Relaxed structures: BiAlO3

Hydrostatic pressure was applied to BiAlO3. The atoms and the lattice relaxed at each pressure.

BiAlO3 (Pm-3m), unstable to distortion according to a learned potential, relaxed in PBEsol (VASP):
{"group": "Pm-3m", "cell": {"a": 3.754}, "sites": [["Al", "1b", 0.5, 0.5, 0.5], ["Bi", "1a", 0, 0, 0], ["O", "3c", 0, 0.5, 0.5]]}

BiAlO3 (Pm-3m), at 2 GPa, relaxed in PBEsol (VASP):
{"group": "Pm-3m", "cell": {"a": 3.742}, "sites": [["Al", "1b", 0.5, 0.5, 0.5], ["Bi", "1a", 0, 0, 0], ["O", "3c", 0, 0.5, 0.5]]}

BiAlO3 (Pm-3m), at 4 GPa, relaxed in PBEsol (VASP):
{"group": "Pm-3m", "cell": {"a": 3.731}, "sites": [["Al", "1b", 0.5, 0.5, 0.5], ["Bi", "1a", 0, 0, 0], ["O", "3c", 0, 0.5, 0.5]]}

BiAlO3 (Pm-3m), at 6 GPa, relaxed in PBEsol (VASP):
{"group": "Pm-3m", "cell": {"a": 3.72}, "sites": [["Al", "1b", 0.5, 0.5, 0.5], ["Bi", "1a", 0, 0, 0], ["O", "3c", 0, 0.5, 0.5]]}

BiAlO3 (Pm-3m), at 8 GPa, relaxed in PBEsol (VASP):
{"group": "Pm-3m", "cell": {"a": 3.709}, "sites": [["Al", "1b", 0.5, 0.5, 0.5], ["Bi", "1a", 0, 0, 0], ["O", "3c", 0, 0.5, 0.5]]}
